Monoclinic LiGe2P3 from first principles

LiGe2P3 was derived from CuGe2P3 (Imm2) by replacing Cu by Li, then rearranging the Li and Ge atoms into a pattern of space group Cm.

Method
Our DFT code relaxed the cell in r2SCAN, with our DFT code's soft PAW datasets, plane waves to 500 eV, Gaussian smearing of 0.1 eV. A copy was also relaxed with PBEsol (VASP) and the machine-learned potential PET-OMat-S.

Computing times, on virtual CPUs of a shared AMD EPYC server
Method | k-points | One run
r2SCAN (our DFT code) | 6×6×5 | 2 min on 1 CPU
r2SCAN (GPAW) | 6×6×5 | not given
PBEsol (VASP) | 6×6×5 | not given
MS2 (GPAW) | 6×6×5 | not given
HSE06 (our DFT code) | 6×6×5 | 1.9 min on 6 CPUs
PET-OMat-S | n/a | under 1 s on 1 CPU
One run is the wall time to compute the 12-atom cell from scratch, at fixed geometry with those k-points, plus any analysis of its bands, orbitals and charges, which differs between methods.

The formation energy's elemental references include orthorhombic P. The density of states is a broadened average over interpolated bands, and can be 20% or more from the value at the Fermi level itself.

Structure
The crystal is monoclinic (Cm). Its primitive cell in POSCAR format:
LiGe2P3
1.0
1.9645 5.7701 2.7102
-1.863 5.8036 -2.7102
-3.864 0.0339 5.4464
P Li Ge
6 2 4
Direct
0.3623 0.6304 0.8806
0.8876 0.1147 0.3714
0.7104 0.9563 0.8873
0.2191 0.4475 0.3612
0.0362 0.3043 0.8806
0.552 0.7791 0.3714
0.0003 0.0079 0.9907
0.6588 0.6663 0.9907
0.5066 0.4971 0.5255
0.1696 0.16 0.5255
0.3481 0.3186 0.9621
0.8233 0.8434 0.5274

Properties
Property | Method and value
Formation energy (eV/atom) | r2SCAN gives −0.140, PBEsol gives −0.088, PET-OMat-S gives −0.121
Volume per atom (Å³) | r2SCAN gives 20.15, PBEsol gives 19.86, PET-OMat-S gives 20.68
Bulk modulus (GPa) | PET-OMat-S gives 48
Density of states within 0.4 eV of E_F (states/eV per atom) | r2SCAN gives 0.14, PBEsol gives 0.19

It has no band gap in r2SCAN, and the states at the Fermi level are mainly P p.

Stability
At 0 K, PET-OMat-S finds no imaginary vibration at the zone centre. In r2SCAN another ordering, of space group Cc, lies 79 meV/atom lower.